Relaxed structures: Si6C5Ge

One point defect at a time was put into Si6C5Ge: C vacancy (site 2 of 3); Si vacancy (site 1 of 3); Li interstitial. The perfect cell has 48 atoms. Its lattice was held, and the atoms relaxed.

Si6C5Ge (P-4m2), relaxed in PBEsol (VASP):
{"group": "P-4m2", "cell": {"a": 3.163, "c": 13.962}, "sites": [["C", "1c", 0.5, 0.5, 0.5], ["C", "2e", 0, 0, 0.347], ["C", "2f", 0.5, 0.5, 0.1942], ["Ge", "1a", 0, 0, 0], ["Si", "2g", 0, 0.5, 0.2714], ["Si", "2g", 0, 0.5, 0.5761], ["Si", "2g", 0, 0.5, 0.8789]]}

A neutral Li interstitial in Si6C5Ge (P-4m2), 48-atom cell, relaxed in PBEsol (VASP):
49
Lattice="0 6.3256 0 -6.3256 0 0 3.1628 3.1628 13.9621" pbc="T T T"
Ge -3.335 6.25 0.008
Ge -3.145 3.087 0.213
Ge -6.228 1.33 0.286
Ge -6.228 4.844 0.286
Si -1.51 6.25 1.625
Si -1.222 3.087 1.733
Si -5.018 3.087 1.784
Si -4.835 6.25 1.789
C -4.704 1.5 2.842
C -1.573 1.484 2.77
C -4.704 4.674 2.842
C -1.573 4.69 2.77
Si -3.123 1.507 3.84
Si 0.007 1.494 3.846
Si -3.123 4.667 3.84
Si 0.007 4.679 3.846
C -3.128 3.087 4.883
C 0.009 3.087 4.88
C -3.131 6.25 4.89
C 0.014 6.25 4.904
Si -4.717 3.087 5.907
Si -1.565 3.087 5.931
Si -4.715 6.25 5.923
Si -1.565 6.25 5.94
C -4.718 4.66 6.967
C -1.565 4.664 6.987
C -4.718 7.839 6.967
C -1.565 7.835 6.987
Si -3.149 4.661 8.019
Si 0.028 4.659 7.995
Si -3.149 7.838 8.019
Si 0.028 7.84 7.995
C 0.038 6.25 9.018
C -3.149 3.087 9.098
C 0.018 3.087 9.064
C -3.155 6.25 9.076
Si -1.521 6.25 10.042
Si -1.55 3.087 10.12
Si 1.58 3.087 10.104
Si 1.565 6.25 10.096
C -1.524 4.687 11.122
C -1.524 7.812 11.122
C 1.559 4.663 11.191
C 1.559 7.837 11.191
Si -3.107 5.076 12.04
Si -3.107 7.423 12.04
Si -0.031 4.807 12.253
Si -0.031 7.692 12.253
Li 1.865 3.087 12.716
